Relaxed structures: TiIn

Films of TiIn with (110) faces were cut to different thicknesses. Each has the bulk's composition, and bare surfaces. Indices refer to the conventional cell of the ordered crystal (P4/mmm). On the cubic axes of the simpler crystal in which Ti and In aren't told apart, (110) is of the type {100}. The in-plane lattice was held at the bulk's, and all atoms relaxed.

The (110) surface of TiIn (P4/mmm), 4.2 Å film, relaxed in PBEsol (Quantum ESPRESSO):
4
Lattice="4.1916 0 0 0 4.1887 0 0 0 15.0938" pbc="T T F"
In 2.096 0 6.372
Ti 0 2.094 6.636
Ti 0 0 8.458
In 2.096 2.094 8.722

The (110) surface of TiIn (P4/mmm), 6.3 Å film, relaxed in PBEsol (Quantum ESPRESSO):
6
Lattice="4.1916 0 0 0 4.1887 0 0 0 17.1875" pbc="T T F"
In 2.096 0 6.353
Ti 0 2.094 6.638
Ti 0 0 8.594
In 2.096 2.094 8.594
Ti 0 2.094 10.549
In 2.096 0 10.834

The (110) surface of TiIn (P4/mmm), 8.4 Å film, relaxed in PBEsol (Quantum ESPRESSO):
8
Lattice="4.1916 0 0 0 4.1887 0 0 0 19.2813" pbc="T T F"
In 2.096 0 6.352
Ti 0 2.094 6.647
Ti 0 0 8.61
In 2.096 2.094 8.576
In 2.096 0 10.706
Ti 0 2.094 10.671
Ti 0 0 12.634
In 2.096 2.094 12.929

The (110) surface of TiIn (P4/mmm), 10.5 Å film, relaxed in PBEsol (Quantum ESPRESSO):
10
Lattice="4.1916 0 0 0 4.1887 0 0 0 21.3751" pbc="T T F"
In 2.096 0 6.357
Ti 0 2.094 6.637
Ti 0 0 8.626
In 2.096 2.094 8.568
In 2.096 0 10.688
Ti 0 2.094 10.688
Ti 0 0 12.749
In 2.096 2.094 12.807
Ti 0 2.094 14.738
In 2.096 0 15.018
